Relaxed structures: In3GaSb4

In In3GaSb4, every Sb atom was replaced by P, As or Bi. Each began in the structure of In3GaSb4, and the atoms and the lattice relaxed within its symmetry.

In3GaBi4 (P-43m), relaxed in PBEsol (VASP):
{"group": "P-43m", "cell": {"a": 6.625}, "sites": [["Bi", "4e", 0.2414, 0.2414, 0.7586], ["Ga", "1a", 0, 0, 0], ["In", "3c", 0, 0.5, 0.5]]}

In3GaAs4 (P-43m), held on the lattice of In3GaSb4, relaxed in PBEsol (VASP):
{"group": "P-43m", "cell": {"a": 6.423}, "sites": [["As", "4e", 0.2414, 0.2414, 0.7586], ["Ga", "1a", 0, 0, 0], ["In", "3c", 0, 0.5, 0.5]]}
